Computed properties of Sr2Ca2SnGe (Pmn21)

This crystal was built from SrCaSn (Pnma) by replacing 50% of the Sn by Ge in an ordered pattern.

Structure relaxed by PBEsol in the program GPAW. Also run on that structure: the hybrid HSE06 (VASP). Relaxed separately: the machine-learned potential PET-OMat-S.

Computing times, on virtual CPUs of a shared server
Method | k-points | One run
PBEsol (GPAW) | 3×5×3 | 6.7 min on 2 CPUs
revTPSS (VASP) | 3×5×3 | not given
HSE06 (VASP) | 2×3×2 | not given
PET-OMat-S | n/a | under 1 s on 1 CPU
One run is the wall time to compute the 12-atom cell from scratch, at fixed geometry with those k-points, plus any analysis of its bands, orbitals and charges, which differs between methods.

In PBEsol, the valence edge lies off the points of symmetry and was only roughly located, which at times puts the hole mass 10% or more off.

Property | Method and value
Band gap (eV) | PBEsol gives 0.32, HSE06 gives 0.71
Formation energy (eV/atom) | PBEsol gives −0.663, PET-OMat-S gives −0.637
Volume per atom (Å³) | PBEsol gives 31.84, PET-OMat-S gives 33.20
Bulk modulus (GPa) | PET-OMat-S gives 29
Harmonic-mean electron mass (m_e) | PBEsol gives 0.206
Harmonic-mean hole mass (m_e) | PBEsol gives 0.36

In PBEsol the gap is nearly direct; the valence edge is mainly Sn p, Ge p and Ca d; the conduction edge is mainly Sr d and Ca d.

At 0 K, PET-OMat-S finds no imaginary vibration in a supercell of 48 atoms. Its PBEsol energy of mixing from SrCaSn and SrCaGe in the Pnma structure is +8 meV/atom.

The crystal is orthorhombic (Pmn21). Its primitive cell in fractional coordinates:
a, b, c = 8.177, 5.031, 9.288 Å; α, β, γ = 90°, 90°, 90°
Ca 0.8383 0.75 0.0726
Ca 0.1353 0.25 0.9268
Ca 0.3647 0.75 0.4268
Ca 0.6617 0.25 0.5726
Sr 0.9771 0.75 0.6792
Sr 0.0183 0.25 0.3172
Sr 0.4817 0.75 0.8172
Sr 0.5229 0.25 0.1792
Ge 0.7372 0.75 0.3956
Ge 0.7628 0.25 0.8956
Sn 0.2683 0.25 0.6086
Sn 0.2317 0.75 0.1086